Computed properties of MoWGe2 (P21)

MoWGe2 was derived from MoRuGe2 (P21; itself made from RuGe by substitution) by replacing Ru by W.

VASP relaxed the cell in r2SCAN, with PBE PAW potentials (Ge_d, Mo_sv, W_sv), a 500 eV cutoff, Gaussian smearing of 0.1 eV. A copy was also relaxed with PBEsol (VASP) and the machine-learned potential PET-OMAD-S.

Computing times, on virtual CPUs of a shared server
Method | k-points | One run
r2SCAN (VASP) | 8×8×8 | not given
r2SCAN (GPAW) | 8×8×8 | 6.3 min on 8 CPUs
PBEsol (VASP) | 8×8×8 | not given
PET-OMAD-S | n/a | under 1 s on 1 CPU
One run is the wall time to compute the 8-atom cell from scratch, at fixed geometry with those k-points, plus any analysis of its bands, orbitals and charges, which differs between methods.

The density of states is a broadened average over interpolated bands, and can be 20% or more from the value at the Fermi level itself. The k-mesh alone can make changes of about 3% in the density of states, so its trend here is hardly resolved.

The crystal is monoclinic (P21). Its primitive cell in POSCAR format:
MoWGe2
1.0
4.9757 0 -0.003
0 4.97 0
-0.0029 0 4.9735
Ge Mo W
4 2 2
Direct
0.8443 0.9024 0.0937
0.1557 0.4024 0.9063
0.6493 0.5966 0.5999
0.3507 0.0966 0.4001
0.3602 0.8867 0.8843
0.6398 0.3867 0.1157
0.1319 0.6143 0.389
0.8681 0.1143 0.611

At 0 K, PET-OMAD-S finds no imaginary vibration in a supercell of 64 atoms. In r2SCAN it is unstable against its elements.

Property | r2SCAN | PBEsol | PET-OMAD-S
Formation energy (eV/atom) | 0.036 | −0.068 | −0.093
Volume per atom (Å³) | 15.37 | 15.16 | 15.15
Bulk modulus (GPa) | n/a | n/a | 205
Density of states at E_F (states/eV per atom) | 0.62 | 0.67 | n/a

It has no band gap in r2SCAN, and the states at the Fermi level are mainly Mo d and W d.